Co3NiHfZrSi4 (P2)

This crystal was modelled from Co4HfZrSi4 (Cmmm; itself made from Co2HfSi2 by substitution) by replacing 25% of the Co by Ni in an ordered pattern.

How was it computed?
Structure relaxed by PBEsol in the program VASP. Relaxed separately: the machine-learned potential MACE-MPA-0.

Computing times, on virtual CPUs of a shared server
Method | k-points | One run
PBEsol (VASP) | 7×7×6 | 2.5 min on 4 CPUs
MACE-MPA-0 | n/a | under 1 s on 1 CPU
One run is the wall time to compute the 10-atom cell from scratch, at fixed geometry with those k-points, plus any analysis of its bands, orbitals and charges, which differs between methods.

The density of states is a broadened average over interpolated bands, and can be 20% or more from the value at the Fermi level itself. The properties listed below are for a state with no moment on Co or Ni.

Where are the atoms?
The crystal is monoclinic (P2). Its primitive cell in JSON:
{"lattice_angstrom": [[2.615, -4.7914, 0.0], [2.6173, 4.7927, 0.0], [0.0, 0.0, 5.2326]], "species": ["Si", "Si", "Si", "Si", "Ni", "Co", "Co", "Co", "Zr", "Hf"], "fractional": [[0.3772, 0.6192, 0.0014], [0.6228, 0.3808, 0.0014], [0.8814, 0.1227, 0.4987], [0.1186, 0.8773, 0.4987], [0.5, 0.0, 0.7496], [0.0, 0.5, 0.7495], [0.0, 0.5, 0.2506], [0.5, 0.0, 0.2507], [0.0, 0.0, 0.0024], [0.5, 0.5, 0.4971]]}

What does the calculation predict?
Property | Method and value
Formation energy (eV/atom) | PBEsol gives −0.857, MACE-MPA-0 gives −0.785
Volume per atom (Å³) | PBEsol gives 13.12, MACE-MPA-0 gives 13.57
Bulk modulus (GPa) | MACE-MPA-0 gives 181
Density of states within 0.4 eV of E_F (states/eV per atom) | PBEsol gives 0.61

It has no band gap in PBEsol.

What is known of its stability?
At 0 K, MACE-MPA-0 finds no imaginary vibration in a supercell of 80 atoms. Its PBEsol energy of mixing from Co4HfZrSi4 and Ni4HfZrSi4 in the Cmmm structure is +9 meV/atom.